Relaxed structures: TiWMn4

One point defect at a time was put into TiWMn4: Ti vacancy; H interstitial. The perfect cell has 24 atoms. Its lattice was held, and the atoms relaxed.

A neutral Ti vacancy in TiWMn4 (F-43m), 24-atom cell, relaxed in r2SCAN:
{"group": "P-43m", "cell": {"a": 6.645}, "sites": [["Mn", "4e", 0.3757, 0.3757, 0.6243], ["Mn", "12i", 0.1234, 0.1234, 0.6303], ["Ti", "3c", 0, 0.5, 0.5], ["W", "4e", 0.2398, 0.2398, 0.2398]]}

A neutral Ti vacancy in TiWMn4 (F-43m), 24-atom cell, relaxed in PBEsol:
{"group": "P-43m", "cell": {"a": 6.617}, "sites": [["Mn", "4e", 0.3758, 0.3758, 0.6242], ["Mn", "12i", 0.1237, 0.1237, 0.6303], ["Ti", "3c", 0, 0.5, 0.5], ["W", "4e", 0.2409, 0.2409, 0.2409]]}

A neutral H interstitial in TiWMn4 (F-43m), 24-atom cell, relaxed in r2SCAN:
25
Lattice="-6.6451 0 0 0 0 -6.6451 0 -6.6451 0" pbc="T T T"
Ti -6.631 -6.618 -6.631
Mn -4.157 -5.787 -5.803
Mn -5.802 -4.153 -5.802
Mn -0.83 -2.479 -5.794
Mn -2.486 -0.82 -5.823
W -1.662 -4.992 -4.991
W -4.99 -1.66 -4.99
Mn -5.803 -5.787 -4.157
Mn -4.154 -4.149 -4.154
Mn -2.458 -2.519 -4.231
Mn -0.812 -0.816 -4.178
Ti -3.337 -6.598 -3.337
Ti -0.011 -3.319 -3.324
H -2.879 -1.657 -2.879
Mn -0.843 -5.804 -2.485
Mn -2.475 -4.173 -2.475
Mn -4.231 -2.519 -2.458
Mn -5.823 -0.82 -2.486
W -4.991 -4.992 -1.662
W -1.593 -1.669 -1.593
Mn -2.485 -5.804 -0.843
Mn -0.832 -4.161 -0.832
Mn -5.794 -2.479 -0.83
Mn -4.178 -0.816 -0.812
Ti -3.324 -3.319 -0.011

A neutral H interstitial in TiWMn4 (F-43m), 24-atom cell, relaxed in PBEsol:
25
Lattice="-6.6169 0 0 0 0 -6.6169 0 -6.6169 0" pbc="T T T"
Ti -6.603 -6.596 -6.603
Mn -4.139 -5.766 -5.781
Mn -5.777 -4.137 -5.777
Mn -0.823 -2.47 -5.77
Mn -2.474 -0.82 -5.792
W -1.651 -4.969 -4.971
W -4.965 -1.651 -4.965
Mn -2.451 -2.514 -4.211
Mn -0.813 -0.814 -4.158
Mn -5.781 -5.766 -4.139
Mn -4.139 -4.131 -4.139
Ti -3.325 -6.557 -3.325
Ti -0.011 -3.305 -3.309
H -2.873 -1.633 -2.873
Mn -0.839 -5.782 -2.472
Mn -2.466 -4.15 -2.466
Mn -4.211 -2.514 -2.451
Mn -5.792 -0.82 -2.474
W -4.971 -4.969 -1.651
W -1.586 -1.66 -1.586
Mn -2.472 -5.782 -0.839
Mn -0.829 -4.145 -0.829
Mn -5.77 -2.47 -0.823
Mn -4.158 -0.814 -0.813
Ti -3.309 -3.305 -0.011
